Relaxed structures: Rb2PdCl6

Films of Rb2PdCl6 with (111) faces were cut to different thicknesses. Each has the bulk's composition, and bare surfaces. The in-plane lattice was held at the bulk's, and all atoms relaxed.

The (111) surface of Rb2PdCl6 (Fm-3m), 5.7 Å film, relaxed in r2SCAN (VASP):
9
Lattice="7.0223 0 0 -3.5111 6.0815 0 0 0 15.8438" pbc="T T F"
Cl -1.649 3.102 6.573
Cl 1.649 3.102 6.573
Cl 0 5.959 6.573
Rb 0 0 6.662
Pd 0 4.054 7.922
Rb 3.511 2.027 9.182
Cl 0 2.15 9.271
Cl -1.649 5.007 9.271
Cl 1.649 5.007 9.271

The (111) surface of Rb2PdCl6 (Fm-3m), 11.4 Å film, relaxed in r2SCAN (VASP):
18
Lattice="7.0223 0 0 -3.5111 6.0815 0 0 0 21.5315" pbc="T T F"
Cl -1.654 3.099 6.545
Cl 1.654 3.099 6.545
Cl 0 5.965 6.545
Rb 0 0 6.632
Pd 0 4.054 7.877
Cl 0 2.156 9.24
Cl -1.644 5.003 9.24
Cl 1.644 5.003 9.24
Rb 3.511 2.027 9.319
Rb 0 4.054 12.212
Cl 1.867 1.078 12.291
Cl 5.155 1.078 12.291
Cl 3.511 3.925 12.291
Pd 3.511 2.027 13.655
Rb 0 0 14.899
Cl 3.511 0.117 14.987
Cl 1.857 2.982 14.987
Cl 5.166 2.982 14.987

The (111) surface of Rb2PdCl6 (Fm-3m), 17.1 Å film, relaxed in r2SCAN (VASP):
27
Lattice="7.0223 0 0 -3.5111 6.0815 0 0 0 27.2192" pbc="T T F"
Cl -1.654 3.099 6.509
Cl 1.654 3.099 6.509
Cl 0 5.965 6.509
Rb 0 0 6.592
Pd 0 4.054 7.84
Cl 0 2.157 9.204
Cl -1.643 5.003 9.204
Cl 1.643 5.003 9.204
Rb 3.511 2.027 9.289
Rb 0 4.054 12.172
Cl 1.864 1.076 12.262
Cl 5.159 1.076 12.262
Cl 3.511 3.93 12.262
Pd 3.511 2.027 13.61
Rb 0 0 15.047
Cl 3.511 0.125 14.957
Cl 1.864 2.978 14.957
Cl 5.159 2.978 14.957
Rb 3.511 2.027 17.93
Cl 0 1.897 18.015
Cl -1.868 5.133 18.015
Cl 1.868 5.133 18.015
Pd 0 0 19.38
Rb 0 4.054 20.627
Cl 1.654 0.955 20.711
Cl 5.368 0.955 20.711
Cl 3.511 4.171 20.711

The (111) surface of Rb2PdCl6 (Fm-3m), 22.8 Å film, relaxed in r2SCAN (VASP):
36
Lattice="7.0223 0 0 -3.5111 6.0815 0 0 0 32.9068" pbc="T T F"
Cl -1.654 3.099 6.506
Cl 1.654 3.099 6.506
Cl 0 5.964 6.506
Rb 0 0 6.591
Pd 0 4.054 7.838
Cl 0 2.157 9.201
Cl -1.643 5.003 9.201
Cl 1.643 5.003 9.201
Rb 3.511 2.027 9.28
Cl 1.863 1.076 12.248
Cl 5.159 1.076 12.248
Cl 3.511 3.93 12.248
Rb 0 4.054 12.164
Pd 3.511 2.027 13.594
Cl 3.511 0.124 14.94
Cl 1.863 2.979 14.94
Cl 5.159 2.979 14.94
Rb 0 0 15.026
Rb 3.511 2.027 17.881
Cl 0 1.903 17.967
Cl -1.863 5.13 17.967
Cl 1.863 5.13 17.967
Pd 0 0 19.313
Cl 1.648 0.952 20.659
Cl 5.374 0.952 20.659
Rb 0 4.054 20.743
Cl 3.511 4.178 20.659
Rb 0 0 23.627
Cl -1.643 3.106 23.706
Cl 1.643 3.106 23.706
Cl 0 5.952 23.706
Pd 0 4.054 25.069
Rb 3.511 2.027 26.316
Cl 0 2.144 26.401
Cl -1.654 5.009 26.401
Cl 1.654 5.009 26.401

The (111) surface of Rb2PdCl6 (Fm-3m), 22.8 Å film, relaxed in PBEsol (GPAW):
36
Lattice="6.9379 0 0 -3.469 6.0084 0 0 0 32.9068" pbc="T T F"
Cl -1.645 3.056 6.548
Cl 1.645 3.056 6.548
Cl 0 5.905 6.548
Rb 0 0 6.645
Pd 0 4.006 7.874
Cl 0 2.12 9.231
Cl -1.633 4.949 9.231
Cl 1.633 4.949 9.231
Rb 3.469 2.003 9.31
Rb 0 4.006 12.17
Cl 1.83 1.057 12.257
Cl 5.107 1.057 12.257
Cl 3.469 3.895 12.257
Pd 3.469 2.003 13.597
Cl 3.469 0.111 14.938
Cl 1.831 2.949 14.938
Cl 5.107 2.949 14.938
Rb 0 0 15.032
Rb 3.469 2.003 17.874
Cl 0 1.892 17.969
Cl -1.831 5.062 17.969
Cl 1.831 5.062 17.969
Pd 0 0 19.31
Cl 1.638 0.946 20.65
Cl 5.299 0.946 20.65
Rb 0 4.006 20.737
Cl 3.469 4.116 20.65
Rb 0 0 23.597
Cl -1.633 3.063 23.675
Cl 1.633 3.063 23.675
Cl 0 5.892 23.675
Pd 0 4.006 25.033
Rb 3.469 2.003 26.262
Cl 0 2.106 26.359
Cl -1.645 4.955 26.359
Cl 1.645 4.955 26.359
